Relaxed structures: CoPS

In CoPS, every S atom was replaced by O, Se or Te. Each began in the structure of CoPS, and the atoms and the lattice relaxed within its symmetry.

CoPS (P213), relaxed in r2SCAN (VASP):
{"group": "P2_13", "cell": {"a": 5.401}, "sites": [["Co", "4a", 0.2474, 0.7474, 0.7526], ["P", "4a", 0.1359, 0.3641, 0.6359], ["S", "4a", 0.135, 0.865, 0.365]]}

CoPS (P213), relaxed in PBEsol (VASP):
{"group": "P2_13", "cell": {"a": 5.342}, "sites": [["Co", "4a", 0.2489, 0.7489, 0.7511], ["P", "4a", 0.1337, 0.3663, 0.6337], ["S", "4a", 0.1327, 0.8673, 0.3673]]}

CoPS (P213), relaxed in WC (GPAW):
{"group": "P2_13", "cell": {"a": 5.363}, "sites": [["Co", "4a", 0.2488, 0.7488, 0.7512], ["P", "4a", 0.1336, 0.3664, 0.6335], ["S", "4a", 0.133, 0.867, 0.367]]}

CoPS (P213), relaxed in HSE06 (VASP):
{"group": "P2_13", "cell": {"a": 5.38}, "sites": [["Co", "4a", 0.2485, 0.7485, 0.7515], ["P", "4a", 0.136, 0.364, 0.636], ["S", "4a", 0.1358, 0.8642, 0.3642]]}

CoPO (P213), relaxed in PBEsol (VASP):
{"group": "P2_13", "cell": {"a": 4.966}, "sites": [["Co", "4a", 0.2462, 0.2462, 0.2462], ["O", "4a", 0.1515, 0.8486, 0.3486], ["P", "4a", 0.155, 0.345, 0.655]]}

CoPO (P213), relaxed in WC (GPAW):
{"group": "P2_13", "cell": {"a": 4.982}, "sites": [["Co", "4a", 0.2461, 0.2461, 0.2461], ["O", "4a", 0.1514, 0.8486, 0.3486], ["P", "4a", 0.1545, 0.3455, 0.6545]]}

CoPO (P213), relaxed in HSE06 (VASP):
{"group": "P2_13", "cell": {"a": 4.987}, "sites": [["Co", "4a", 0.2438, 0.2438, 0.2438], ["O", "4a", 0.1544, 0.8456, 0.3456], ["P", "4a", 0.1556, 0.3444, 0.6556]]}

CoPSe (P213), relaxed in r2SCAN (VASP):
{"group": "P2_13", "cell": {"a": 5.58}, "sites": [["Co", "4a", 0.2386, 0.7386, 0.7614], ["P", "4a", 0.1321, 0.3679, 0.6321], ["Se", "4a", 0.13, 0.87, 0.37]]}

CoPSe (P213), relaxed in PBEsol (VASP):
{"group": "P2_13", "cell": {"a": 5.522}, "sites": [["Co", "4a", 0.2388, 0.7388, 0.7612], ["P", "4a", 0.13, 0.37, 0.63], ["Se", "4a", 0.1276, 0.8724, 0.3724]]}

CoPSe (P213), relaxed in WC (GPAW):
{"group": "P2_13", "cell": {"a": 5.541}, "sites": [["Co", "4a", 0.2389, 0.7389, 0.7611], ["P", "4a", 0.13, 0.37, 0.63], ["Se", "4a", 0.1279, 0.8721, 0.3721]]}

CoPTe (P213), relaxed in PBEsol (VASP):
{"group": "P2_13", "cell": {"a": 5.766}, "sites": [["Co", "4a", 0.229, 0.729, 0.771], ["P", "4a", 0.1261, 0.3739, 0.6261], ["Te", "4a", 0.1214, 0.8786, 0.3786]]}

CoPTe (P213), relaxed in WC (GPAW):
{"group": "P2_13", "cell": {"a": 5.777}, "sites": [["Co", "4a", 0.2298, 0.7298, 0.7702], ["P", "4a", 0.1263, 0.3737, 0.6263], ["Te", "4a", 0.122, 0.878, 0.378]]}

CoPTe (P213), relaxed in HSE06 (VASP):
{"group": "P2_13", "cell": {"a": 5.804}, "sites": [["Co", "4a", 0.2315, 0.7315, 0.7685], ["P", "4a", 0.1282, 0.3718, 0.6282], ["Te", "4a", 0.1255, 0.8745, 0.3745]]}

CoPSe (P213), held on the lattice of CoPS, relaxed in r2SCAN (VASP):
{"group": "P2_13", "cell": {"a": 5.401}, "sites": [["Co", "4a", 0.2393, 0.7393, 0.7607], ["P", "4a", 0.1307, 0.3693, 0.6307], ["Se", "4a", 0.1283, 0.8717, 0.3717]]}

CoPSe (P213), held on the lattice of CoPS, relaxed in PBEsol (VASP):
{"group": "P2_13", "cell": {"a": 5.342}, "sites": [["Co", "4a", 0.2394, 0.7394, 0.7606], ["P", "4a", 0.1289, 0.3711, 0.6289], ["Se", "4a", 0.126, 0.874, 0.374]]}

CoPSe (P213), held on the lattice of CoPS, relaxed in WC (GPAW):
{"group": "P2_13", "cell": {"a": 5.363}, "sites": [["Co", "4a", 0.2394, 0.7394, 0.7606], ["P", "4a", 0.129, 0.371, 0.629], ["Se", "4a", 0.1265, 0.8735, 0.3735]]}

CoPSe (P213), held on the lattice of CoPS, relaxed in HSE06 (VASP):
{"group": "P2_13", "cell": {"a": 5.38}, "sites": [["Co", "4a", 0.2403, 0.7403, 0.7597], ["P", "4a", 0.131, 0.369, 0.631], ["Se", "4a", 0.1288, 0.8712, 0.3712]]}
